Crystal record: Tl2TeO4 (I4/mmm)

This crystal was derived from Rb2TeO4 (I4/mmm) by replacing Rb by Tl.

VASP relaxed the cell in PBEsol, with PBE PAW potentials (O, Te, Tl_d), a 520 eV cutoff, Gaussian smearing of 0.02 eV. That geometry also served for the hybrid HSE06 (VASP). A copy was also relaxed with the machine-learned potential SevenNet-0.

Computing times, on virtual CPUs of a shared AMD EPYC server
Method | k-points | One run
PBEsol (VASP) | 6×6×6 | 64 s on 1 CPU
r2SCAN (VASP) | 6×6×6 | 2.5 min on 1 CPU
LMBJ (VASP) | 6×6×6 | 4.1 min on 1 CPU
HSE12 (VASP) | 4×4×4 | 6.3 min on 16 CPUs
HSE06 (VASP) | 4×4×4 | 4.6 min on 16 CPUs
RPA@r2SCAN (VASP) | n/a | 64 min on 16 CPUs
SevenNet-0 | n/a | under 1 s on 1 CPU
One run is the wall time to compute the 7-atom cell from scratch, at fixed geometry with those k-points, plus any analysis of its bands, orbitals and charges, which differs between methods. Semilocal runs correct the energies, forces and stresses of HSE12 (VASP) and HSE06 (VASP) for a coarse k-mesh, and a single run's time leaves them out. The RPA's time for a cell covers about twenty starts of its program, on the primitive cell and several k-meshes, which count as one run.

A machine-learned potential finds that this structure, once disturbed, distorts and gains at least 63 meV per atom. Spin-orbit coupling is left out of the properties listed below, though the crystal holds Te and Tl. The HSE06 k-mesh is coarse, which can put its gap about 0.05 eV off.

The crystal is tetragonal (I4/mmm). Its primitive cell in POSCAR format:
Tl2TeO4
1.0
-3.9574 0 0
0 3.9574 0
1.9787 -1.9787 -7.203
O Tl Te
4 2 1
Direct
0 0.5 0
0.5 0 0
0.8697 0.8697 0.7393
0.1303 0.1303 0.2607
0.6637 0.6637 0.3273
0.3363 0.3363 0.6727
0 0 0

Te has 6 O at 1.88 to 1.98 Å.

At 0 K, PBEsol finds no imaginary vibration at the zone centre, though SevenNet-0 finds it unstable, with imaginary vibration in a supercell of 28 atoms (down to 135i cm⁻¹). The RPA's numerical error is about 5 meV per atom in a crystal with a clear gap and 15 in one without, or at times three times that, so it doesn't resolve smaller differences. In RPA@r2SCAN (VASP), at the PBEsol geometry and so with some strain energy, this crystal's formation energy from the elements is −0.967 eV/atom.

Property | PBEsol | HSE06 | SevenNet-0
Band gap (eV) | 0.73 | 1.91 | n/a
Formation energy (eV/atom) | −0.891 | n/a | −0.905
Volume per atom (Å³) | 16.12 | n/a | 18.04
Bulk modulus (GPa) | 58 | n/a | 25
Harmonic-mean electron mass (m_e) | 0.685 | 0.715 | n/a
Harmonic-mean hole mass (m_e) | 0.84 | 0.76 | n/a

In PBEsol the gap is indirect; the valence edge is mainly O p and Tl s; the conduction edge is mainly O p and Te s. In GPAW, PBEsol gives a band gap of 0.82 eV. LMBJ in the program VASP disagrees on the harmonic-mean electron mass, giving 1.084 m_e.